Relaxed structures: FePtNi2

The amount of Pd in FePtNi2 was varied, by putting it in place of one Ni atom in cells of 32, 16 and 8 atoms. In each cell the atoms and the lattice relaxed.

Pd substituting for Ni in FePtNi2 (Cmmm), 6.25% Pd, spin-polarized, relaxed in PBEsol:
{"group": "C2/m", "cell": {"a": 10.276, "b": 10.514, "c": 8.826, "beta": 125.32}, "sites": [["Fe", "8j", 0.0012, 0.3752, 0.2505], ["Fe", "8j", 0.0016, 0.1282, 0.2547], ["Ni", "2b", 0, 0.5, 0], ["Ni", "2c", 0, 0, 0.5], ["Ni", "2d", 0, 0.5, 0.5], ["Ni", "4e", 0.25, 0.25, 0], ["Ni", "4f", 0.25, 0.25, 0.5], ["Ni", "4g", 0, 0.252, 0], ["Ni", "4h", 0, 0.2477, 0.5], ["Ni", "4i", 0.2444, 0.5, 0.9966], ["Ni", "4i", 0.2494, 0, 0.4997], ["Pd", "2a", 0, 0, 0], ["Pt", "8j", 0.2439, 0.3734, 0.7443], ["Pt", "8j", 0.2499, 0.3756, 0.2496]]}

Pd substituting for Ni in FePtNi2 (Cmmm), 12.5% Pd, spin-polarized, relaxed in PBEsol:
{"group": "C2/m", "cell": {"a": 10.302, "b": 5.266, "c": 8.857, "beta": 124.99}, "sites": [["Fe", "8j", 0.0029, 0.2443, 0.2553], ["Ni", "2a", 0, 0, 0], ["Ni", "2c", 0, 0, 0.5], ["Ni", "2d", 0, 0.5, 0.5], ["Ni", "4i", 0.244, 0, 0.9967], ["Ni", "4i", 0.2491, 0.5, 0.4988], ["Pd", "2b", 0, 0.5, 0], ["Pt", "8j", 0.2441, 0.2522, 0.7448]]}

Pd substituting for Ni in FePtNi2 (Cmmm), 25% Pd, spin-polarized, relaxed in PBEsol:
8
Lattice="-5.1704 0.0475 0 2.6183 -3.7153 2.6394 2.5521 3.6678 2.6394" pbc="T T T"
Fe -2.585 0.024 0
Pt 0 0 0
Pd 1.309 -1.858 1.32
Ni -1.276 -1.834 1.32
Ni 1.276 1.834 1.32
Ni -1.309 1.858 1.32
Pt 0 0 2.639
Fe 2.585 -0.024 2.639
